Relaxed structures: AlGa3Ge4O14

In AlGa3Ge4O14, every Ge atom was replaced by Si or Sn. Each began in the structure of AlGa3Ge4O14, and the atoms and the lattice relaxed within its symmetry.

AlGa3Ge4O14 (P1), relaxed in PBEsol (VASP):
22
Lattice="3.5994 -3.9604 -0.0187 3.6279 3.9869 -0.0324 -3.5266 -0.0286 9.1797" pbc="T T T"
Ga 5.861 -0.556 0.151
O 4.68 0.6 0.891
O 0.374 -0.645 0.983
O 1.661 1.808 1.206
Ge 1.146 -1.967 1.887
O 2.739 -1.342 2.261
Ge 4.308 -2.001 2.687
O 3.847 1.862 3.368
O 5.119 -0.698 3.595
O 0.658 0.541 3.661
Al -0.434 -0.619 4.391
Ga 4.123 0.577 4.748
O 2.886 -0.582 5.409
O -1.344 0.603 5.562
O -0.14 -1.798 5.768
Ge -0.616 1.983 6.433
O 0.981 1.425 6.872
Ge 2.586 2.007 7.256
O 2.027 -1.814 7.911
O 3.332 0.631 8.107
O -0.923 -0.593 8.298
Ga -2.161 0.551 8.97

AlGa3Sn4O14 (P1), held on the lattice of AlGa3Ge4O14, relaxed in PBEsol (VASP):
22
Lattice="3.5995 -3.9605 -0.0187 3.6281 3.987 -0.0325 -3.5268 -0.0288 9.1796" pbc="T T T"
O 4.472 0.526 0.629
O 2.131 1.962 1.095
O 0.278 0.08 1.374
Sn 1.107 -1.786 1.564
O 2.735 -1.155 2.427
Sn 0.789 1.795 2.591
O 3.776 1.838 3.269
O 5.269 -0.612 3.52
O 0.343 0.843 4.274
Al -0.358 -0.779 4.418
Ga 4.085 0.43 4.515
O 2.697 -0.469 5.205
O 0.326 -1.947 5.662
O -1.433 -0.093 5.954
Sn -0.654 1.803 6.109
O 0.962 1.217 7.012
Sn -0.963 -1.851 7.187
O 1.931 -1.758 7.813
O 3.507 0.517 8.032
O -1.318 -0.947 8.915
Ga -2.048 0.726 8.949
Ga 2.32 -0.423 9.128
